Relaxed structures: Pt2Pd8Bi

One point defect at a time was put into Pt2Pd8Bi: Pd vacancy (site 3 of 4); Pt vacancy. The perfect cell has 33 atoms. Its lattice was held, and the atoms relaxed.

Pt2Pd8Bi (P-1), relaxed in r2SCAN:
{"group": "P-1", "cell": {"a": 3.996, "b": 6.208, "c": 7.459, "alpha": 103.75, "beta": 105.54, "gamma": 90.0}, "sites": [["Bi", "1a", 0, 0, 0], ["Pd", "2i", 0.0927, 0.4592, 0.1853], ["Pd", "2i", 0.1851, 0.9087, 0.3698], ["Pd", "2i", 0.3615, 0.8135, 0.7231], ["Pd", "2i", 0.4518, 0.2768, 0.9043], ["Pt", "2i", 0.2727, 0.3666, 0.5455]]}

Pt2Pd8Bi (P-1), relaxed in PBEsol:
{"group": "P-1", "cell": {"a": 3.959, "b": 6.185, "c": 7.394, "alpha": 104.07, "beta": 105.53, "gamma": 90.0}, "sites": [["Bi", "1a", 0, 0, 0], ["Pd", "2i", 0.0927, 0.46, 0.1856], ["Pd", "2i", 0.1847, 0.9095, 0.3698], ["Pd", "2i", 0.3613, 0.8125, 0.7225], ["Pd", "2i", 0.4526, 0.2772, 0.9045], ["Pt", "2i", 0.2729, 0.3659, 0.5456]]}

A neutral Pd vacancy (site 3 of 4) in Pt2Pd8Bi (P-1), 33-atom cell, relaxed in r2SCAN:
32
Lattice="-1.5331 -3.9959 6.0158 7.1863 -1.9979 0.0024 -1.5331 7.9917 6.0158" pbc="T T T"
Pd 6.061 0.007 1.667
Pt 3.349 -0.003 2.278
Pd 0.624 0.021 2.759
Pd 5.005 -1.948 3.299
Pd 5.011 1.954 3.293
Pt 2.303 -1.973 3.818
Pt 2.323 1.974 3.811
Pd -0.424 -1.969 4.344
Pd -0.413 1.992 4.368
Pd 3.939 -3.995 4.888
Pd 3.94 4.001 4.885
Pd 1.377 -0.006 5.438
Pd 1.256 -3.983 5.468
Pd 1.265 3.988 5.475
Bi 5.65 -5.984 6.007
Bi 5.639 -1.962 5.994
Bi 5.616 1.947 6.007
Pd 2.888 1.977 6.531
Pd 2.875 -1.998 6.56
Pd 2.837 6.009 6.587
Pd 0.176 -1.971 7.126
Pd 0.201 1.975 7.135
Pd 0.145 5.988 7.141
Pd 4.545 -0.022 7.668
Pd 4.528 4.007 7.679
Pt 1.839 -0.013 8.21
Pt 1.819 4.01 8.225
Pd -0.91 -0.007 8.781
Pd -0.918 3.984 8.773
Pd 3.484 1.996 9.253
Pt 0.754 1.996 9.829
Pd -1.969 1.982 10.377

A neutral Pd vacancy (site 3 of 4) in Pt2Pd8Bi (P-1), 33-atom cell, relaxed in PBEsol:
32
Lattice="-1.5413 -3.9593 5.9904 7.124 -1.9796 -0.0233 -1.5413 7.9186 5.9904" pbc="T T T"
Pd 6.003 0.009 1.635
Pt 3.316 -0.003 2.245
Pd 0.614 0.017 2.746
Pd 4.953 -1.936 3.248
Pd 4.957 1.938 3.249
Pt 2.271 -1.955 3.796
Pt 2.29 1.955 3.788
Pd -0.435 -1.951 4.323
Pd -0.418 1.973 4.335
Pd 3.885 -3.955 4.844
Pd 3.887 3.961 4.842
Pd 1.225 -3.948 5.443
Pd 1.335 -0.004 5.413
Pd 1.233 3.952 5.446
Bi 5.559 -1.932 5.935
Bi 5.581 -5.93 5.958
Bi 5.539 1.919 5.95
Pd 2.823 -1.977 6.514
Pd 2.834 1.961 6.491
Pd 2.793 5.951 6.535
Pd 0.148 -1.953 7.095
Pd 0.171 1.961 7.103
Pd 0.123 5.93 7.11
Pd 4.477 -0.019 7.627
Pd 4.466 3.964 7.624
Pt 1.794 -0.01 8.159
Pt 1.777 3.971 8.172
Pd -0.931 -0.005 8.74
Pd -0.938 3.95 8.738
Pd 3.421 1.98 9.195
Pt 0.71 1.978 9.781
Pd -1.988 1.963 10.332

A neutral Pt vacancy in Pt2Pd8Bi (P-1), 33-atom cell, relaxed in r2SCAN:
32
Lattice="-1.5331 -3.9959 6.0158 7.1863 -1.9979 0.0024 -1.5331 7.9917 6.0158" pbc="T T T"
Bi 0.036 0.004 0.031
Pd 6.037 -0.006 1.658
Pd 0.685 0.001 2.79
Pd 4.991 -1.978 3.223
Pd 4.976 1.975 3.212
Pt 2.309 -2.008 3.815
Pt 2.275 2.015 3.819
Pd -0.461 1.991 4.336
Pd -0.4 -1.997 4.372
Pd 3.897 0.018 4.783
Pd 3.958 -3.998 4.901
Pd 3.953 3.979 4.892
Pd 1.284 -4.006 5.495
Pd 1.256 0 5.477
Pd 1.245 4.011 5.484
Bi 5.646 -2.003 6.014
Bi 5.647 1.996 6.013
Pd 2.867 -1.983 6.539
Pd 2.856 1.991 6.563
Pd 2.875 5.984 6.559
Pd 0.167 1.995 7.146
Pd 0.231 -2.043 7.187
Pd 0.232 6.039 7.177
Pd 4.527 -0.005 7.677
Pd 4.561 4.006 7.693
Pt 1.813 -0.011 8.224
Pt 1.828 4.003 8.227
Pd -0.934 -0.009 8.774
Pd -0.907 4.006 8.766
Pd 3.493 1.997 9.279
Pt 0.76 1.999 9.838
Pd -1.955 2.007 10.377

A neutral Pt vacancy in Pt2Pd8Bi (P-1), 33-atom cell, relaxed in PBEsol:
32
Lattice="-1.5413 -3.9593 5.9904 7.124 -1.9796 -0.0233 -1.5413 7.9186 5.9904" pbc="T T T"
Bi 0.029 0.005 0.026
Pd 5.978 -0.006 1.633
Pd 0.66 0.001 2.775
Pd 4.937 -1.96 3.185
Pd 4.925 1.956 3.178
Pt 2.273 -1.982 3.788
Pt 2.244 1.988 3.794
Pd -0.416 -1.979 4.346
Pd -0.469 1.972 4.315
Pd 3.853 0.013 4.747
Pd 3.898 3.946 4.846
Pd 3.9 -3.96 4.855
Pd 1.229 -0.002 5.447
Pd 1.251 -3.963 5.466
Pd 1.217 3.97 5.454
Bi 5.579 -1.987 5.966
Bi 5.58 1.98 5.964
Pd 2.818 -1.97 6.496
Pd 2.812 1.971 6.513
Pd 2.822 5.935 6.511
Pd 0.145 1.976 7.115
Pd 0.203 5.987 7.142
Pd 0.203 -2.026 7.154
Pd 4.461 -0.007 7.625
Pd 4.489 3.97 7.637
Pt 1.772 -0.014 8.171
Pt 1.783 3.969 8.172
Pd -0.952 -0.01 8.74
Pd -0.928 3.97 8.731
Pd 3.427 1.98 9.212
Pt 0.716 1.981 9.787
Pd -1.974 1.99 10.326
